Crystal record: Cs4CrSbO5 (Cm)

The starting structure is that of Cs4Sb2O5 (Cm), with the Sb on one of its sites replaced by Cr.

Method
VASP relaxed the atoms and the lattice in PBE+U, with PBE PAW potentials (O, Cr_pv, Sb, Cs_sv), a 520 eV cutoff, Gaussian smearing of 0.05 eV, U = 3.7 eV on Cr d and 4×4×3 k-points along the computed cell's own vectors. r2SCAN was run once at that geometry, with no U, from the same starting spins. Its potential for Cr has the 3p shell in the core. The spins are collinear and spin–orbit coupling is left out, so no moment has an orbital part. An atom's moment is the part within a sphere round it, so the atoms' moments needn't add up to the cell's. In a test, such moments on V to Ni lay typically 0.2 to 0.4 μB from measured ordered moments. In a test, a search of spin orders like the one below ended with antiparallel spins for three in four known antiferromagnets, and with parallel ones for seven in eight ferromagnets.

Computing times, on virtual CPUs of a shared Intel Xeon server
Method | k-points | Work | Runs | Total CPU time
PBE+U (VASP) | 4×4×3 | 1 cell of 11 atoms, relaxed | 9 | 3.8 h
r2SCAN (VASP) | 4×4×3 | 1 cell of 11 atoms, fixed geometry | 1 | 24 min
A total includes any relaxation, mostly from another method's geometry, and further runs for band edges, spin states, other properties or references, whose cells and meshes can differ.

The atoms moved far, or the cell changed much in shape, as it relaxed. So its bonds may not be those of the starting structure. The PBE+U formation energy is against the pure elements, each relaxed by the same method but with no U on Cr. It includes the fitted corrections of Wang et al. (2021) that the Materials Project uses: −0.687 eV for each O and −1.999 eV for each Cr. In a test on known compounds, such values lay typically 0.05 eV per atom from measured enthalpies, and over 0.18 in one case of ten. It doesn't show whether the crystal is stable against other compounds.

Results
Net spin moment of the 11-atom cell: PBE+U gives 3.00 μB, r2SCAN gives 3.00 μB
Formation energy: PBE+U gives −1.793 eV/atom
Volume: PBE+U gives 29.22 Å³ per atom

In PBE+U the state given has parallel spins, and a gap at the computed k-points. Its spins started with sizes of 4 μB on Cr. The crystal was first relaxed from a start with parallel spins, and two other patterns of signs were then tried at that geometry. The first state is the one given. The nearest other had antiparallel spins that cancel, and lay within 1 meV per atom of Cr of it, above or below. So small a difference leaves the true order open. The relaxation kept the symmetry of the atoms and their starting spins. Any distortions of under 0.02 Å were then averaged out.

Structure
The crystal is monoclinic (Cm). Its 11-atom cell in extended XYZ format, in Å:
11
Lattice="5.5914 -3.4862 -0.0857 5.5914 3.4862 -0.0857 -1.4814 0 8.2663" pbc="T T T"
O 5.536 -1.515 6.432
O 4.117 1.53 1.48
O 4.117 -1.53 1.48
O 5.536 1.515 6.432
O 4.145 0 4.269
Cr 4.077 0 2.391
Sb 5.92 0 5.277
Cs 0.333 0 0.222
Cs 10.008 0 4.082
Cs 7.509 0 0.874
Cs 2.424 0 6.868

Spin moments in μB, in the same order of atoms:
PBE+U: 0.00 −0.07 −0.07 0.00 −0.04 2.88 0.01 0.00 0.00 0.01 0.00
r2SCAN: 0.00 −0.05 −0.05 0.00 −0.04 2.74 0.02 0.00 0.00 0.01 0.00